Computed properties of Ni6CuGe (P-6m2)

The starting structure is a calculated one from the Alexandria database (agm003762176).

We optimised the atoms and lattice with plane-wave PBEsol in VASP, keeping the symmetry. We then ran r2SCAN (VASP) and all-electron LDA (FLEUR) on the result. For comparison we relaxed it with the machine-learned potential MACE-MPA-0.

Computing times, on virtual CPUs of a shared Intel Xeon server
Method | k-points | One run
PBEsol (VASP) | 9×9×9 | not given
LDA (FLEUR) | 9×9×9 | 8.8 min on 6 CPUs
r2SCAN (VASP) | 9×9×9 | not given
MACE-MPA-0 | n/a | under 1 s on 1 CPU
One run is the wall time to compute the 8-atom cell from scratch, at fixed geometry with those k-points, plus any analysis of its bands, orbitals and charges, which differs between methods.

The density of states is a broadened average over interpolated bands, and can be 20% or more from the value at the Fermi level itself. The spins were started parallel, and another order may lie lower. The k-mesh alone can make changes of about 3% in the density of states, so its trend here is hardly resolved.

data_Ni6CuGe
_symmetry_space_group_name_H-M 'P-6m2'
_symmetry_Int_Tables_number 187
_cell_length_a 4.968
_cell_length_b 4.968
_cell_length_c 4.038
_cell_angle_alpha 90
_cell_angle_beta 90
_cell_angle_gamma 120
loop_
_atom_site_label
_atom_site_fract_x
_atom_site_fract_y
_atom_site_fract_z
Ni1 0.1692 0.3383 0
Ni2 0.0002 0.5001 0.5
Cu1 0.6667 0.3333 0
Ge1 0 0 0.5

Formation energy (eV/atom): PBEsol gives −0.135, MACE-MPA-0 gives −0.104
Spin moment per atom (μB): PBEsol gives 0.19, r2SCAN gives 0.30, LDA gives 0.14
Volume per atom (Å³): PBEsol gives 10.79, MACE-MPA-0 gives 11.24
Bulk modulus (GPa): MACE-MPA-0 gives 173
Density of states at E_F (states/eV per atom): PBEsol gives 1.25, r2SCAN gives 0.94, LDA gives 1.40

It has no band gap in PBEsol, and the states at the Fermi level are mainly Ni d.

At 0 K, MACE-MPA-0 finds no imaginary vibration in a supercell of 64 atoms.